Cubic Mg2CuSn from first principles

Mg2CuSn was derived from Li2CuSn (F-43m) by replacing Li by Mg.

Structure relaxed by PBEsol in the program VASP. Relaxed separately: the machine-learned potential PET-MAD-S 1.6.

Computing times, on virtual CPUs of a shared Intel Xeon server
Method | k-points | One run
PBEsol (VASP) | 10×10×10 | 64 s on 1 CPU
PET-MAD-S 1.6 | n/a | under 1 s on 1 CPU
One run is the wall time to compute the 4-atom cell from scratch, at fixed geometry with those k-points, plus any analysis of its bands, orbitals and charges, which differs between methods.

A machine-learned potential finds that this structure, once disturbed, distorts and gains at least 112 meV per atom. The Fermi velocity is from interpolated bands, which at times puts it 10 to 20% too low. The density of states is a broadened average over interpolated bands, and can be 20% or more from the value at the Fermi level itself.

The crystal is cubic (F-43m). Its primitive cell in POSCAR format:
Mg2CuSn
1.0
0 3.3595 3.3595
3.3595 0 3.3595
3.3595 3.3595 0
Mg Cu Sn
2 1 1
Direct
0.5 0.5 0.5
0.75 0.75 0.75
0.25 0.25 0.25
0 0 0

Property | PBEsol | PET-MAD-S 1.6
Formation energy (eV/atom) | 0.037 | 0.066
Volume per atom (Å³) | 18.96 | 18.95
Density of states at E_F (states/eV per atom) | 0.43 | n/a
Highest phonon at Γ (cm⁻¹) | 253 | 264
Mean Fermi velocity (10⁵ m/s) | 9.7 | n/a

It has no band gap in PBEsol.

At 0 K, PBEsol finds it unstable against strain. In PBEsol it is unstable against its elements.